Computed properties of Zr3Mn3Ir3SiGe2 (Imm2)

Zr3Mn3Ir3SiGe2 was built from TiMnIrGe (F-43m) by replacing Ti by Zr, then replacing 33.3% of the Ge by Si in an ordered pattern.

Method
Our DFT code relaxed the cell in HSE06, with our DFT code's soft PAW datasets, plane waves to 420 eV, Gaussian smearing of 0.02 eV. A copy was also relaxed with r2SCAN (our DFT code) and the machine-learned potential SevenNet-l3i5.

Computing times, on virtual CPUs of a shared AMD EPYC server
Method | k-points | One run
HSE06 (our DFT code) | 6×6×6 | 2.8 min on 8 CPUs
r2SCAN (our DFT code) | 6×6×6 | 2.5 min on 1 CPU
TASK (GPAW) | 6×6×6 | not given
mBJ (VASP) | 6×6×6 | not given
DD-PBE0 (our DFT code) | 4×4×4 | 1.7 min on 2 CPUs
SevenNet-l3i5 | n/a | under 1 s on 1 CPU
One run is the wall time to compute the 12-atom cell from scratch, at fixed geometry with those k-points, plus any analysis of its bands, orbitals and charges, which differs between methods. One run of DD-PBE0 (our DFT code) leaves out the run for its permittivity.

The properties listed below are for a state with no moment on Mn. Spin-orbit coupling is left out of the properties listed below, though the crystal holds Ir. The formation energy's elemental references include antiferromagnetic fcc Mn.

Structure
The crystal is orthorhombic (Imm2). Its primitive cell in extended XYZ format, in Å:
12
Lattice="0 -3.0798 3.0798 -6.162 0 0 -3.081 -6.1587 -3.0789" pbc="T T T"
Zr -3.078 -6.152 -3.073
Zr -3.086 -3.08 0
Zr -6.159 -6.165 -0.006
Mn -4.636 -1.556 1.523
Mn -1.513 -4.619 1.54
Mn -4.636 -4.603 -1.523
Si -6.162 -3.08 0
Ge -3.081 -6.154 0.006
Ge -3.081 -3.085 3.075
Ir -7.682 -4.598 -1.518
Ir -1.52 -1.561 1.519
Ir -4.66 -4.619 1.54

Properties
Property | Method and value
Band gap (eV) | HSE06 gives 1.57, r2SCAN gives 0.86
Formation energy (eV/atom) | HSE06 gives −0.317, r2SCAN gives −0.419, SevenNet-l3i5 gives −0.474
Volume per atom (Å³) | HSE06 gives 14.61, r2SCAN gives 14.67, SevenNet-l3i5 gives 14.97
Bulk modulus (GPa) | SevenNet-l3i5 gives 142

PBEsol in our DFT code disagrees on the bulk modulus, giving 222 GPa. Local-orbital optB88-vdW in the program SIESTA disagrees on the band gap, giving 0.40 eV.

Stability
At 0 K, PBEsol in our DFT code finds no imaginary vibration at the zone centre.